Computed properties of Rb4TiVF10 (C2/m)

Rb4TiVF10 was modelled from Rb2TiF5 (C2/m) by replacing 50% of the Ti by V in an ordered pattern.

Quantum ESPRESSO relaxed the cell in PBEsol, with GBRV 1.5 ultrasoft PBEsol pseudopotentials, cutoffs of 45 Ry for the orbitals and 360 Ry for the density, and Gaussian smearing of 0.1 eV. A copy was also relaxed with the machine-learned potential CHGNet 0.3.0.

Computing times, on virtual CPUs of a shared Intel Xeon server
Method | k-points | One run
PBEsol (Quantum ESPRESSO) | 5×5×5 | 9 min on 16 CPUs
CHGNet 0.3.0 | n/a | under 1 s on 1 CPU
One run is the wall time to compute the 16-atom cell from scratch, at fixed geometry with those k-points, plus any analysis of its bands, orbitals and charges, which differs between methods.

PBEsol often misses the gap of magnetic compounds like this one. The spins were started parallel, and another order may lie lower.

data_Rb4TiVF10
_symmetry_space_group_name_H-M 'C2/m'
_symmetry_Int_Tables_number 12
_cell_length_a 7.471
_cell_length_b 11.628
_cell_length_c 7.469
_cell_angle_alpha 90
_cell_angle_beta 115.77
_cell_angle_gamma 90
loop_
_atom_site_label
_atom_site_fract_x
_atom_site_fract_y
_atom_site_fract_z
F1 0.253 0 0.252
F2 0.3919 0.38 0.1106
F3 0.1075 0.3815 0.3945
V1 0 0 0
Ti1 0 0.5 0.5
Rb1 0 0.326 0
Rb2 0 0.1684 0.5

Rb has 6 F at 2.72 to 2.82 Å; Ti has 6 F at 1.93 to 1.97 Å; V has 6 F at 1.97 to 2.01 Å.

Method | Formation energy (eV/atom) | Spin moment per atom (μB) | Volume per atom (Å³)
PBEsol | −3.006 | 0.19 | 18.26
CHGNet 0.3.0 | n/a | n/a | 19.52

It has no band gap in PBEsol. PBEsol+DMFT in the program w2dynamics has no result, as it moved more charge than its fixed density allows.

At 0 K, CHGNet 0.3.0 finds a vibration that is very soft or unstable. Its PBEsol energy of mixing from Rb2TiF5 and Rb2VF5 in the Immm structure is −11 meV/atom.